Relaxed structures: Cu3PSe4

Biaxial strain was applied to Cu3PSe4 in the (001) plane. Positive strain is tensile. Indices refer to the conventional cell of the ordered crystal (P-43m). The atoms and the rest of the lattice relaxed, so that the only stress is the imposed one.

Cu3PSe4 (P-43m), relaxed in HSE03:
{"group": "P-43m", "cell": {"a": 5.506}, "sites": [["Cu", "3c", 0, 0.5, 0.5], ["P", "1a", 0, 0, 0], ["Se", "4e", 0.238, 0.238, 0.238]]}

Cu3PSe4 (P-43m), relaxed in HSE06:
{"group": "P-43m", "cell": {"a": 5.501}, "sites": [["Cu", "3c", 0, 0.5, 0.5], ["P", "1a", 0, 0, 0], ["Se", "4e", 0.2374, 0.2374, 0.2374]]}

Cu3PSe4 (P-43m), -1% biaxial strain in the (001) plane, relaxed in r2SCAN:
{"group": "P-42m", "cell": {"a": 5.419, "c": 5.544}, "sites": [["Cu", "1d", 0.5, 0.5, 0], ["Cu", "2f", 0, 0.5, 0.5], ["P", "1a", 0, 0, 0], ["Se", "4n", 0.2454, 0.2454, 0.2446]]}

Cu3PSe4 (P-43m), -1% biaxial strain in the (001) plane, relaxed in PBEsol:
{"group": "P-42m", "cell": {"a": 5.386, "c": 5.514}, "sites": [["Cu", "1d", 0.5, 0.5, 0], ["Cu", "2f", 0, 0.5, 0.5], ["P", "1a", 0, 0, 0], ["Se", "4n", 0.2491, 0.2491, 0.2483]]}

Cu3PSe4 (P-43m), -1% biaxial strain in the (001) plane, relaxed in HSE06:
{"group": "P-42m", "cell": {"a": 5.446, "c": 5.569}, "sites": [["Cu", "1d", 0.5, 0.5, 0], ["Cu", "2f", 0, 0.5, 0.5], ["P", "1a", 0, 0, 0], ["Se", "4n", 0.238, 0.238, 0.2371]]}

Cu3PSe4 (P-43m), -0.5% biaxial strain in the (001) plane, relaxed in r2SCAN:
{"group": "P-42m", "cell": {"a": 5.447, "c": 5.508}, "sites": [["Cu", "1d", 0.5, 0.5, 0], ["Cu", "2f", 0, 0.5, 0.5], ["P", "1a", 0, 0, 0], ["Se", "4n", 0.2452, 0.2452, 0.2448]]}

Cu3PSe4 (P-43m), -0.5% biaxial strain in the (001) plane, relaxed in PBEsol:
{"group": "P-42m", "cell": {"a": 5.413, "c": 5.477}, "sites": [["Cu", "1d", 0.5, 0.5, 0], ["Cu", "2f", 0, 0.5, 0.5], ["P", "1a", 0, 0, 0], ["Se", "4n", 0.249, 0.249, 0.2486]]}

Cu3PSe4 (P-43m), -0.5% biaxial strain in the (001) plane, relaxed in HSE06:
{"group": "P-42m", "cell": {"a": 5.474, "c": 5.535}, "sites": [["Cu", "1d", 0.5, 0.5, 0], ["Cu", "2f", 0, 0.5, 0.5], ["P", "1a", 0, 0, 0], ["Se", "4n", 0.2376, 0.2376, 0.2372]]}

Cu3PSe4 (P-43m), +0.5% biaxial strain in the (001) plane, relaxed in r2SCAN:
{"group": "P-42m", "cell": {"a": 5.502, "c": 5.437}, "sites": [["Cu", "1d", 0.5, 0.5, 0], ["Cu", "2f", 0, 0.5, 0.5], ["P", "1a", 0, 0, 0], ["Se", "4n", 0.2449, 0.2449, 0.2453]]}

Cu3PSe4 (P-43m), +0.5% biaxial strain in the (001) plane, relaxed in PBEsol:
{"group": "P-42m", "cell": {"a": 5.467, "c": 5.403}, "sites": [["Cu", "1d", 0.5, 0.5, 0], ["Cu", "2f", 0, 0.5, 0.5], ["P", "1a", 0, 0, 0], ["Se", "4n", 0.2488, 0.2488, 0.2492]]}

Cu3PSe4 (P-43m), +0.5% biaxial strain in the (001) plane, relaxed in HSE06:
{"group": "P-42m", "cell": {"a": 5.529, "c": 5.467}, "sites": [["Cu", "1d", 0.5, 0.5, 0], ["Cu", "2f", 0, 0.5, 0.5], ["P", "1a", 0, 0, 0], ["Se", "4n", 0.2371, 0.2371, 0.2375]]}

Cu3PSe4 (P-43m), +1% biaxial strain in the (001) plane, relaxed in r2SCAN:
{"group": "P-42m", "cell": {"a": 5.529, "c": 5.401}, "sites": [["Cu", "1d", 0.5, 0.5, 0], ["Cu", "2f", 0, 0.5, 0.5], ["P", "1a", 0, 0, 0], ["Se", "4n", 0.2448, 0.2448, 0.2455]]}

Cu3PSe4 (P-43m), +1% biaxial strain in the (001) plane, relaxed in PBEsol:
{"group": "P-42m", "cell": {"a": 5.495, "c": 5.365}, "sites": [["Cu", "1d", 0.5, 0.5, 0], ["Cu", "2f", 0, 0.5, 0.5], ["P", "1a", 0, 0, 0], ["Se", "4n", 0.2487, 0.2487, 0.2494]]}

Cu3PSe4 (P-43m), +1% biaxial strain in the (001) plane, relaxed in HSE03:
{"group": "P-42m", "cell": {"a": 5.561, "c": 5.436}, "sites": [["Cu", "1d", 0.5, 0.5, 0], ["Cu", "2f", 0, 0.5, 0.5], ["P", "1a", 0, 0, 0], ["Se", "4n", 0.2374, 0.2374, 0.2382]]}

Cu3PSe4 (P-43m), +1% biaxial strain in the (001) plane, relaxed in HSE06:
{"group": "P-42m", "cell": {"a": 5.556, "c": 5.433}, "sites": [["Cu", "1d", 0.5, 0.5, 0], ["Cu", "2f", 0, 0.5, 0.5], ["P", "1a", 0, 0, 0], ["Se", "4n", 0.2368, 0.2368, 0.2376]]}

Cu3PSe4 (P-43m), +1% biaxial strain in the (001) plane, other dimensions held, relaxed in r2SCAN:
{"group": "P-42m", "cell": {"a": 5.529, "c": 5.474}, "sites": [["Cu", "1d", 0.5, 0.5, 0], ["Cu", "2f", 0, 0.5, 0.5], ["P", "1a", 0, 0, 0], ["Se", "4n", 0.2448, 0.2448, 0.2451]]}

Cu3PSe4 (P-43m), +1% biaxial strain in the (001) plane, other dimensions held, relaxed in PBEsol:
{"group": "P-42m", "cell": {"a": 5.495, "c": 5.44}, "sites": [["Cu", "1d", 0.5, 0.5, 0], ["Cu", "2f", 0, 0.5, 0.5], ["P", "1a", 0, 0, 0], ["Se", "4n", 0.249, 0.249, 0.2493]]}

Cu3PSe4 (P-43m), +1% biaxial strain in the (001) plane, other dimensions held, relaxed in HSE06:
{"group": "P-42m", "cell": {"a": 5.556, "c": 5.501}, "sites": [["Cu", "1d", 0.5, 0.5, 0], ["Cu", "2f", 0, 0.5, 0.5], ["P", "1a", 0, 0, 0], ["Se", "4n", 0.2364, 0.2364, 0.2368]]}
